Relaxed structures: FeBiO4

In FeBiO4, a fraction x of the Bi atoms was replaced by Sb. Every composition used one cell of 12 atoms with 2 of these sites, and the atoms and the lattice relaxed.

FeBiO4 (Cmmm), spin-polarized, relaxed in r2SCAN:
{"group": "Cmmm", "cell": {"a": 6.63, "b": 6.787, "c": 3.228}, "sites": [["Bi", "2a", 0, 0, 0], ["Fe", "2c", 0, 0.5, 0.5], ["O", "4g", 0.186, 0.5, 0], ["O", "4j", 0, 0.2034, 0.5]]}

FeBiO4 (Cmmm), spin-polarized, relaxed in PBEsol (doubtful):
{"group": "Cmmm", "cell": {"a": 6.612, "b": 6.675, "c": 3.22}, "sites": [["Bi", "2a", 0, 0, 0], ["Fe", "2c", 0, 0.5, 0.5], ["O", "4h", 0.2252, 0, 0.5], ["O", "4i", 0, 0.3293, 0]]}

FeBiO4 (Cmmm), spin-polarized, relaxed in r2SCAN+rVV10:
{"group": "Cmmm", "cell": {"a": 6.607, "b": 6.756, "c": 3.225}, "sites": [["Bi", "2a", 0, 0, 0], ["Fe", "2c", 0, 0.5, 0.5], ["O", "4g", 0.1861, 0.5, 0], ["O", "4j", 0, 0.2038, 0.5]]}

FeBiO4 (Cmmm), spin-polarized, relaxed in HSE12:
{"group": "Cmmm", "cell": {"a": 6.566, "b": 6.755, "c": 3.198}, "sites": [["Bi", "2a", 0, 0, 0], ["Fe", "2c", 0, 0.5, 0.5], ["O", "4g", 0.1892, 0.5, 0], ["O", "4j", 0, 0.2001, 0.5]]}

FeBiO4 (Cmmm), spin-polarized, relaxed in HSE06:
{"group": "Cmmm", "cell": {"a": 6.59, "b": 6.782, "c": 3.208}, "sites": [["Bi", "2a", 0, 0, 0], ["Fe", "2c", 0, 0.5, 0.5], ["O", "4g", 0.1885, 0.5, 0], ["O", "4j", 0, 0.2005, 0.5]]}

Fe2BiSbO8 (Immm), spin-polarized, not the ground state, relaxed in PBEsol (doubtful):
{"group": "Immm", "cell": {"a": 6.415, "b": 6.432, "c": 6.506}, "sites": [["Bi", "2b", 0, 0.5, 0.5], ["Fe", "4f", 0.2398, 0.5, 0], ["O", "4i", 0, 0, 0.3137], ["O", "4j", 0, 0.5, 0.1681], ["O", "8n", 0.2308, 0.2132, 0], ["Sb", "2a", 0, 0, 0]]}

Fe2BiSbO8 (Immm), spin-polarized, not the ground state, relaxed in r2SCAN+rVV10:
{"group": "Immm", "cell": {"a": 6.312, "b": 6.524, "c": 6.699}, "sites": [["Bi", "2b", 0, 0.5, 0.5], ["Fe", "4f", 0.2478, 0.5, 0], ["O", "4g", 0, 0.304, 0], ["O", "4h", 0, 0.1878, 0.5], ["O", "8m", 0.2371, 0, 0.1981], ["Sb", "2a", 0, 0, 0]]}

Fe2BiSbO8 (Immm), spin-polarized, not the ground state, relaxed in HSE12:
{"group": "Immm", "cell": {"a": 6.267, "b": 6.495, "c": 6.706}, "sites": [["Bi", "2b", 0, 0.5, 0.5], ["Fe", "4f", 0.2481, 0.5, 0], ["O", "4g", 0, 0.3031, 0], ["O", "4h", 0, 0.19, 0.5], ["O", "8m", 0.2386, 0, 0.1955], ["Sb", "2a", 0, 0, 0]]}

Fe2BiSbO8 (Immm), spin-polarized, not the ground state, relaxed in HSE06:
{"group": "Immm", "cell": {"a": 6.283, "b": 6.516, "c": 6.732}, "sites": [["Bi", "2b", 0, 0.5, 0.5], ["Fe", "4f", 0.2481, 0.5, 0], ["O", "4g", 0, 0.3035, 0], ["O", "4h", 0, 0.1893, 0.5], ["O", "8m", 0.2384, 0, 0.1957], ["Sb", "2a", 0, 0, 0]]}

FeSbO4 (Cmmm), spin-polarized, relaxed in r2SCAN:
{"group": "Cmmm", "cell": {"a": 6.472, "b": 6.706, "c": 3.077}, "sites": [["Fe", "2c", 0, 0.5, 0.5], ["O", "4g", 0.1974, 0.5, 0], ["O", "4j", 0, 0.1926, 0.5], ["Sb", "2a", 0, 0, 0]]}

FeSbO4 (Cmmm), spin-polarized, relaxed in PBEsol (doubtful: it relaxed to a cell whose proportions differ from the given one's by over 8%):
{"group": "Cmmm", "cell": {"a": 6.472, "b": 6.768, "c": 3.056}, "sites": [["Fe", "2c", 0, 0.5, 0.5], ["O", "4g", 0.1923, 0.5, 0], ["O", "4j", 0, 0.1935, 0.5], ["Sb", "2a", 0, 0, 0]]}

FeSbO4 (Cmmm), spin-polarized, relaxed in HSE06:
{"group": "Cmmm", "cell": {"a": 6.451, "b": 6.707, "c": 3.067}, "sites": [["Fe", "2c", 0, 0.5, 0.5], ["O", "4g", 0.1976, 0.5, 0], ["O", "4j", 0, 0.1914, 0.5], ["Sb", "2a", 0, 0, 0]]}
